Computed properties of LuNbSe6 (Pm)

The starting structure is that of HfS3 (P2_1/m), with S replaced by Se and Hf replaced by equal parts of Lu and Nb in one ordered arrangement.

Method
VASP relaxed the cell in PBE+D3(BJ), with PBE PAW potentials (Se, Nb_sv, Lu), a 500 eV cutoff, Gaussian smearing of 0.1 eV.

Computing times, on virtual CPUs of a shared server
Method | k-points | One run
PBE+D3(BJ) (VASP) | 7×10×4 | 3.5 min on 2 CPUs
One run is the wall time to compute the 8-atom cell from scratch, at fixed geometry with those k-points, plus any analysis of its bands, orbitals and charges, which differs between methods.

The density of states is a broadened average over interpolated bands, and can be 20% or more from the value at the Fermi level itself. The k-mesh alone can make changes of about 3% in the density of states, so its trend here is hardly resolved.

Structure
The crystal is monoclinic (Pm). Its primitive cell in POSCAR format:
LuNbSe6
1.0
5.2833 0 0.0801
0 3.5708 0
-1.0969 0 9.4152
Se Nb Lu
6 1 1
Direct
0.9235 0.5 0.1689
0.1123 0 0.8696
0.2294 0 0.4313
0.7494 0.5 0.5385
0.5583 0 0.8378
0.4438 0.5 0.1691
0.7121 0 0.3268
0.2712 0.5 0.658

Properties
Property | PBE+D3(BJ)
Formation energy (eV/atom) | −0.859
Volume per atom (Å³) | 22.24
Density of states at E_F (states/eV per atom) | 0.25

It has no band gap in PBE+D3(BJ), and the states at the Fermi level are mainly Se p.